Relaxed structures: Ge7Si

In Ge7Si, every Si atom was replaced by C or Sn. Each began in the structure of Ge7Si, and the atoms and the lattice relaxed within its symmetry.

Ge7Si (P3m1), relaxed in LDA (GPAW):
{"group": "P3m1", "cell": {"a": 3.951, "c": 12.968}, "sites": [["Ge", "1a", 0, 0, 0.0941], ["Ge", "1a", 0, 0, 0.5902], ["Ge", "1a", 0, 0, 0.9068], ["Ge", "1b", "1/3", "2/3", 0.1578], ["Ge", "1b", "1/3", "2/3", 0.3473], ["Ge", "1c", "2/3", "1/3", 0.6542], ["Ge", "1c", "2/3", "1/3", 0.8431], ["Si", "1a", 0, 0, 0.4066]]}

Ge7Sn (P3m1), relaxed in LDA (GPAW):
{"group": "P3m1", "cell": {"a": 4.045, "c": 13.325}, "sites": [["Ge", "1a", 0, 0, 0.0897], ["Ge", "1a", 0, 0, 0.6033], ["Ge", "1a", 0, 0, 0.907], ["Ge", "1b", "1/3", "2/3", 0.1489], ["Ge", "1b", "1/3", "2/3", 0.3325], ["Ge", "1c", "2/3", "1/3", 0.6629], ["Ge", "1c", "2/3", "1/3", 0.8478], ["Sn", "1a", 0, 0, 0.4079]]}
